Relaxed structures: HfZr6C2N5

In HfZr6C2N5, one N atom in 10 (site 4 of 5) was replaced by B, O or P. All runs used one cell of 28 atoms, in which the atoms and the lattice relaxed.

HfZr6C2N5 (Imm2), relaxed in r2SCAN:
{"group": "Imm2", "cell": {"a": 3.264, "b": 4.606, "c": 22.865}, "sites": [["C", "2a", 0, 0, 0.4282], ["C", "2a", 0, 0, 0.7144], ["Hf", "2b", 0, 0.5, 0.7136], ["N", "2a", 0, 0, 0.0013], ["N", "2a", 0, 0, 0.1437], ["N", "2a", 0, 0, 0.2837], ["N", "2a", 0, 0, 0.5715], ["N", "2a", 0, 0, 0.8572], ["Zr", "2b", 0, 0.5, 0.1438], ["Zr", "2b", 0, 0.5, 0.2846], ["Zr", "2b", 0, 0.5, 0.4292], ["Zr", "2b", 0, 0.5, 0.5716], ["Zr", "2b", 0, 0.5, 0.8581], ["Zr", "2b", 0, 0.5, 0.9991]]}

HfZr6C2N5 (Imm2), relaxed in PBEsol:
{"group": "Imm2", "cell": {"a": 3.241, "b": 4.572, "c": 22.688}, "sites": [["C", "2a", 0, 0, 0.4283], ["C", "2a", 0, 0, 0.7144], ["Hf", "2b", 0, 0.5, 0.7136], ["N", "2a", 0, 0, 0.001], ["N", "2a", 0, 0, 0.1436], ["N", "2a", 0, 0, 0.284], ["N", "2a", 0, 0, 0.5715], ["N", "2a", 0, 0, 0.8573], ["Zr", "2b", 0, 0.5, 0.1435], ["Zr", "2b", 0, 0.5, 0.285], ["Zr", "2b", 0, 0.5, 0.4292], ["Zr", "2b", 0, 0.5, 0.5716], ["Zr", "2b", 0, 0.5, 0.8577], ["Zr", "2b", 0, 0.5, 0.9994]]}

HfZr6C2N5 (Imm2), relaxed in HSE06:
{"group": "Imm2", "cell": {"a": 3.25, "b": 4.587, "c": 22.758}, "sites": [["C", "2a", 0, 0, 0.2855], ["C", "2a", 0, 0, 0.5717], ["Hf", "2b", 0, 0.5, 0.2865], ["N", "2a", 0, 0, 0.1429], ["N", "2a", 0, 0, 0.4285], ["N", "2a", 0, 0, 0.7158], ["N", "2a", 0, 0, 0.8568], ["N", "2a", 0, 0, 0.9988], ["Zr", "2b", 0, 0.5, 0.0009], ["Zr", "2b", 0, 0.5, 0.1418], ["Zr", "2b", 0, 0.5, 0.4286], ["Zr", "2b", 0, 0.5, 0.5707], ["Zr", "2b", 0, 0.5, 0.7153], ["Zr", "2b", 0, 0.5, 0.8563]]}

HfZr6C2N5 (Imm2), relaxed in HSEsol:
{"group": "Imm2", "cell": {"a": 3.232, "b": 4.561, "c": 22.626}, "sites": [["C", "2b", 0, 0.5, 0.2855], ["C", "2b", 0, 0.5, 0.5718], ["Hf", "2a", 0, 0, 0.2865], ["N", "2b", 0, 0.5, 0.1428], ["N", "2b", 0, 0.5, 0.4285], ["N", "2b", 0, 0.5, 0.7158], ["N", "2b", 0, 0.5, 0.8567], ["N", "2b", 0, 0.5, 0.9988], ["Zr", "2a", 0, 0, 0.0007], ["Zr", "2a", 0, 0, 0.142], ["Zr", "2a", 0, 0, 0.4285], ["Zr", "2a", 0, 0, 0.5707], ["Zr", "2a", 0, 0, 0.7152], ["Zr", "2a", 0, 0, 0.8564]]}

B substituting for N (site 4 of 5) in HfZr6C2N5 (Imm2), 1 in 10, relaxed in r2SCAN:
28
Lattice="3.2796 4.6298 0 3.2806 -4.6305 0 -1.6398 -2.3149 -11.4755" pbc="T T T"
N 1.64 -2.315 -11.451
N 1.64 2.315 -11.451
Zr 0.003 -2.319 -9.849
Zr 3.278 -2.312 -9.849
N 0 0 -9.833
N 3.28 0 -9.832
Zr 1.64 -4.632 -8.18
N 1.64 -2.315 -8.218
Zr 1.641 0.001 -8.18
N 1.64 2.315 -8.212
Hf -0.01 -2.315 -6.573
Hf 3.291 -2.316 -6.573
C 0 0 -6.585
C 3.28 0 -6.585
N 1.64 2.315 -4.973
B 1.64 -2.315 -4.938
Zr 1.64 0.011 -4.929
Zr 4.92 -0.012 -4.929
Zr 3.282 -2.316 -3.262
Zr 3.279 2.315 -3.262
N 0 0 -3.249
N 3.28 0 -3.248
C 1.64 -2.315 -1.619
Zr 1.64 -0.001 -1.626
Zr 4.92 0.001 -1.626
C 1.64 2.315 -1.613
Zr 3.277 -2.315 -0.007
Zr 3.283 2.315 -0.007

B substituting for N (site 4 of 5) in HfZr6C2N5 (Imm2), 1 in 10, relaxed in PBEsol:
28
Lattice="3.2554 4.5938 0 3.2566 -4.5947 0 -1.6277 -2.2969 -11.3851" pbc="T T T"
N 1.628 -2.297 -11.365
N 1.628 2.297 -11.366
Zr 0.003 -2.299 -9.771
Zr 3.254 -2.295 -9.771
N 0 0 -9.755
N 3.256 0 -9.754
N 1.628 -2.297 -8.15
Zr 1.628 -4.594 -8.123
Zr 1.629 -0.001 -8.123
N 1.628 2.297 -8.146
Hf -0.014 -2.297 -6.532
Hf 3.271 -2.298 -6.532
C 0 0 -6.529
C 3.256 0 -6.529
B 1.628 -2.297 -4.897
Zr 1.628 0.022 -4.883
Zr 4.884 -0.023 -4.883
N 1.628 2.297 -4.929
Zr 3.264 -2.298 -3.234
N 0 0 -3.226
N 3.256 0 -3.226
Zr 3.248 2.297 -3.234
C 1.628 -2.297 -1.608
Zr 1.628 -0.004 -1.613
Zr 4.884 0.003 -1.613
C 1.628 2.297 -1.601
Zr 3.252 -2.299 0
Zr 3.26 2.298 0

B substituting for N (site 4 of 5) in HfZr6C2N5 (Imm2), 1 in 10, relaxed in HSE06:
28
Lattice="3.2649 4.611 0 3.2659 -4.6117 0 -1.6325 -2.3055 -11.4267" pbc="T T T"
N 1.633 -2.306 -11.403
N 1.632 2.306 -11.404
Zr 0.002 -2.311 -9.811
Zr 3.263 -2.301 -9.811
N 0 0 -9.792
N 3.265 0 -9.791
N 1.633 -2.306 -8.191
N 1.632 2.306 -8.184
Zr 1.633 -4.614 -8.149
Zr 1.633 0.003 -8.149
C 0 0 -6.557
C 3.265 0 -6.558
Hf -0.011 -2.305 -6.547
Hf 3.277 -2.307 -6.547
B 1.633 -2.306 -4.909
Zr 1.633 0.012 -4.906
Zr 4.898 -0.013 -4.906
N 1.632 2.306 -4.94
Zr 3.268 -2.307 -3.246
N 0 0 -3.235
N 3.265 0 -3.234
Zr 3.263 2.306 -3.246
C 1.633 -2.306 -1.611
Zr 1.632 -0.001 -1.616
Zr 4.898 0 -1.616
C 1.632 2.306 -1.606
Zr 3.262 -2.305 -0.006
Zr 3.269 2.305 -0.006

B substituting for N (site 4 of 5) in HfZr6C2N5 (Imm2), 1 in 10, relaxed in HSEsol:
28
Lattice="3.2467 4.5849 0 3.2477 -4.5857 0 -1.6233 -2.2925 -11.3607" pbc="T T T"
N 1.624 -2.293 -11.338
N 1.623 2.292 -11.339
Zr 0.002 -2.297 -9.753
Zr 3.245 -2.289 -9.753
N 0 0 -9.735
N 3.247 0 -9.734
Zr 1.624 -4.587 -8.105
N 1.624 -2.293 -8.14
Zr 1.624 0.002 -8.105
N 1.623 2.292 -8.135
Hf -0.012 -2.292 -6.514
Hf 3.26 -2.294 -6.514
C 0 0 -6.518
C 3.247 0 -6.519
B 1.624 -2.293 -4.882
Zr 1.624 0.016 -4.875
Zr 4.871 -0.017 -4.875
N 1.623 2.292 -4.912
Zr 3.252 -2.294 -3.228
N 0 0 -3.217
N 3.247 0 -3.217
Zr 3.242 2.293 -3.228
C 1.624 -2.293 -1.602
Zr 1.623 -0.002 -1.606
Zr 4.871 0.001 -1.606
C 1.623 2.292 -1.596
Zr 3.244 -2.293 -0.002
Zr 3.251 2.292 -0.002

O substituting for N (site 4 of 5) in HfZr6C2N5 (Imm2), 1 in 10, relaxed in r2SCAN:
28
Lattice="3.2647 4.6069 0 3.2652 -4.6072 0 -1.6324 -2.3034 -11.4433" pbc="T T T"
N 1.633 -2.304 -11.406
N 1.632 2.303 -11.415
Zr -0.007 -2.295 -9.793
Zr 3.272 -2.312 -9.793
N 0 0 -9.806
N 3.265 0 -9.808
N 1.633 -2.304 -8.15
N 1.632 2.303 -8.155
Zr 1.632 -4.577 -8.147
Zr 1.633 -0.03 -8.147
Hf -0.034 -2.305 -6.608
Hf 3.3 -2.303 -6.608
C 0 0 -6.526
C 3.265 0 -6.525
O 1.633 -2.304 -4.968
N 1.632 2.303 -4.95
Zr 4.898 -0.094 -4.93
Zr 1.632 0.094 -4.93
N 0 0 -3.274
N 3.265 0 -3.273
Zr 3.298 -2.301 -3.207
Zr 3.232 2.301 -3.207
C 1.633 -2.304 -1.64
Zr 1.632 -0.02 -1.625
Zr 4.898 0.019 -1.625
C 1.632 2.303 -1.638
Zr 3.267 -2.312 -0.026
Zr 3.263 2.312 -0.026

O substituting for N (site 4 of 5) in HfZr6C2N5 (Imm2), 1 in 10, relaxed in PBEsol:
28
Lattice="3.2415 4.5736 0 3.2416 -4.5737 0 -1.6207 -2.2868 -11.3502" pbc="T T T"
N 1.621 -2.287 -11.32
N 1.621 2.287 -11.328
Zr -0.006 -2.28 -9.717
Zr 3.248 -2.293 -9.717
N 0 0 -9.726
N 3.242 0 -9.729
Zr 1.621 -4.547 -8.089
N 1.621 -2.287 -8.086
Zr 1.621 -0.027 -8.089
N 1.621 2.287 -8.091
Hf -0.032 -2.287 -6.549
Hf 3.274 -2.286 -6.549
C 0 0 -6.474
C 3.242 0 -6.473
O 1.621 -2.287 -4.923
Zr 4.863 -0.087 -4.88
Zr 1.62 0.087 -4.88
N 1.621 2.287 -4.906
Zr 3.273 -2.285 -3.193
N 0 0 -3.243
N 3.242 0 -3.242
Zr 3.21 2.285 -3.193
C 1.621 -2.287 -1.626
Zr 1.62 -0.017 -1.611
Zr 4.863 0.017 -1.611
C 1.621 2.287 -1.626
Zr 3.243 -2.294 -0.017
Zr 3.24 2.294 -0.017

O substituting for N (site 4 of 5) in HfZr6C2N5 (Imm2), 1 in 10, relaxed in HSE06:
28
Lattice="3.2507 4.587 0 3.2514 -4.5875 0 -1.6253 -2.2935 -11.3891" pbc="T T T"
N 1.626 -2.294 -11.353
N 1.625 2.294 -11.362
N 0 0 -9.76
N 3.251 0 -9.762
Zr -0.007 -2.283 -9.748
Zr 3.258 -2.305 -9.748
Zr 1.626 -4.556 -8.11
N 1.626 -2.294 -8.123
Zr 1.626 -0.032 -8.11
N 1.625 2.294 -8.127
Hf -0.033 -2.295 -6.577
Hf 3.285 -2.292 -6.577
C 0 0 -6.494
C 3.251 0 -6.493
O 1.626 -2.294 -4.934
Zr 4.877 -0.096 -4.904
Zr 1.625 0.095 -4.904
N 1.625 2.294 -4.918
N 0 0 -3.259
N 3.251 0 -3.258
Zr 3.285 -2.29 -3.189
Zr 3.218 2.29 -3.189
C 1.626 -2.294 -1.63
Zr 1.625 -0.021 -1.616
Zr 4.877 0.02 -1.616
C 1.625 2.294 -1.628
Zr 3.253 -2.305 -0.028
Zr 3.249 2.304 -0.028

O substituting for N (site 4 of 5) in HfZr6C2N5 (Imm2), 1 in 10, relaxed in HSEsol:
28
Lattice="3.2323 4.561 0 3.233 -4.5615 0 -1.6162 -2.2805 -11.3189" pbc="T T T"
N 1.617 -2.281 -11.285
N 1.616 2.281 -11.294
Zr -0.007 -2.271 -9.688
Zr 3.24 -2.291 -9.688
N 0 0 -9.699
N 3.233 0 -9.702
Zr 1.617 -4.532 -8.063
N 1.617 -2.281 -8.071
Zr 1.617 -0.03 -8.063
N 1.616 2.281 -8.075
Hf -0.033 -2.282 -6.533
Hf 3.266 -2.279 -6.533
C 0 0 -6.455
C 3.233 0 -6.453
O 1.617 -2.281 -4.903
Zr 4.85 -0.09 -4.87
Zr 1.616 0.09 -4.87
N 1.616 2.281 -4.888
Zr 3.265 -2.278 -3.178
N 0 0 -3.238
N 3.233 0 -3.237
Zr 3.201 2.277 -3.178
C 1.617 -2.281 -1.621
Zr 1.616 -0.019 -1.607
Zr 4.85 0.019 -1.607
C 1.616 2.281 -1.62
Zr 3.235 -2.291 -0.024
Zr 3.231 2.29 -0.024

P substituting for N (site 4 of 5) in HfZr6C2N5 (Imm2), 1 in 10, relaxed in r2SCAN:
28
Lattice="3.2985 4.6611 0 3.2984 -4.661 0 -1.6492 -2.3306 -11.5952" pbc="T T T"
Zr 1.645 -4.668 -11.587
N 1.649 -2.331 -11.557
Zr 1.653 0.007 -11.587
N 1.649 2.331 -11.56
Zr -0.002 -2.325 -9.957
Zr 3.3 -2.336 -9.957
N 0 0 -9.942
N 3.298 0 -9.938
Zr 1.65 -4.638 -8.288
N 1.649 -2.331 -8.318
Zr 1.648 -0.023 -8.288
N 1.649 2.331 -8.345
Hf -0.063 -2.332 -6.777
Hf 3.362 -2.329 -6.777
C 0 0 -6.665
C 3.298 0 -6.666
P 1.649 -2.331 -4.989
Zr 4.949 -0.144 -5.011
Zr 1.648 0.144 -5.011
N 1.649 2.331 -5.035
N 0 0 -3.259
N 3.298 0 -3.256
Zr 3.35 -2.329 -3.163
Zr 3.246 2.329 -3.163
C 1.649 -2.331 -1.61
Zr 1.648 -0.013 -1.616
Zr 4.949 0.013 -1.616
C 1.649 2.331 -1.581

P substituting for N (site 4 of 5) in HfZr6C2N5 (Imm2), 1 in 10, relaxed in PBEsol:
28
Lattice="3.2731 4.6262 0 3.2731 -4.6262 0 -1.6366 -2.3131 -11.5002" pbc="T T T"
Zr 1.632 -4.632 -11.485
N 1.637 -2.313 -11.47
Zr 1.641 0.006 -11.485
N 1.637 2.313 -11.472
Zr -0.001 -2.308 -9.876
Zr 3.275 -2.318 -9.876
N 0 0 -9.861
N 3.273 0 -9.857
N 1.637 2.313 -8.28
Zr 1.637 -4.603 -8.228
N 1.637 -2.313 -8.248
Zr 1.636 -0.023 -8.228
Hf -0.066 -2.315 -6.721
Hf 3.339 -2.312 -6.721
C 0 0 -6.607
C 3.273 0 -6.607
Zr 4.911 -0.142 -4.955
Zr 1.635 0.142 -4.955
N 1.637 2.313 -4.989
P 1.637 -2.313 -4.947
N 0 0 -3.236
N 3.273 0 -3.234
Zr 3.329 -2.312 -3.146
Zr 3.217 2.312 -3.146
C 1.637 -2.313 -1.6
Zr 1.636 -0.012 -1.604
Zr 4.911 0.012 -1.604
C 1.637 2.313 -1.565

P substituting for N (site 4 of 5) in HfZr6C2N5 (Imm2), 1 in 10, relaxed in HSE06:
28
Lattice="3.2839 4.6414 0 3.2837 -4.6413 0 -1.6419 -2.3207 -11.5427" pbc="T T T"
Zr 1.638 -4.65 -11.535
N 1.642 -2.321 -11.506
Zr 1.646 0.009 -11.535
N 1.642 2.321 -11.51
Zr -0.002 -2.314 -9.915
Zr 3.286 -2.327 -9.915
N 0 0 -9.898
N 3.284 0 -9.893
Zr 1.643 -4.618 -8.253
N 1.642 -2.321 -8.289
Zr 1.641 -0.023 -8.253
N 1.642 2.321 -8.317
Hf -0.062 -2.322 -6.749
Hf 3.346 -2.319 -6.749
C 0 0 -6.633
C 3.284 0 -6.634
P 1.642 -2.321 -4.959
Zr 4.927 -0.145 -4.987
Zr 1.64 0.145 -4.987
N 1.642 2.321 -4.998
N 0 0 -3.246
N 3.284 0 -3.243
Zr 3.337 -2.318 -3.145
Zr 3.231 2.318 -3.145
C 1.642 -2.321 -1.602
Zr 1.64 -0.013 -1.607
Zr 4.927 0.014 -1.607
C 1.642 2.321 -1.573

P substituting for N (site 4 of 5) in HfZr6C2N5 (Imm2), 1 in 10, relaxed in HSEsol:
28
Lattice="3.2652 4.6156 0 3.2651 -4.6155 0 -1.6326 -2.3078 -11.4717" pbc="T T T"
Zr 1.628 -4.624 -11.46
Zr 1.637 0.008 -11.46
N 1.633 -2.308 -11.438
N 1.633 2.308 -11.441
Zr -0.002 -2.301 -9.853
Zr 3.267 -2.314 -9.853
N 0 0 -9.836
N 3.265 0 -9.832
N 1.633 2.308 -8.265
Zr 1.633 -4.592 -8.205
N 1.633 -2.308 -8.236
Zr 1.632 -0.023 -8.205
Hf -0.064 -2.31 -6.706
Hf 3.329 -2.306 -6.706
C 0 0 -6.591
C 3.265 0 -6.592
N 1.633 2.308 -4.967
P 1.633 -2.308 -4.931
Zr 4.899 -0.143 -4.95
Zr 1.631 0.143 -4.95
N 0 0 -3.229
N 3.265 0 -3.225
Zr 3.32 -2.305 -3.132
Zr 3.211 2.306 -3.132
C 1.633 -2.308 -1.594
Zr 1.631 -0.013 -1.597
Zr 4.899 0.013 -1.597
C 1.633 2.308 -1.563
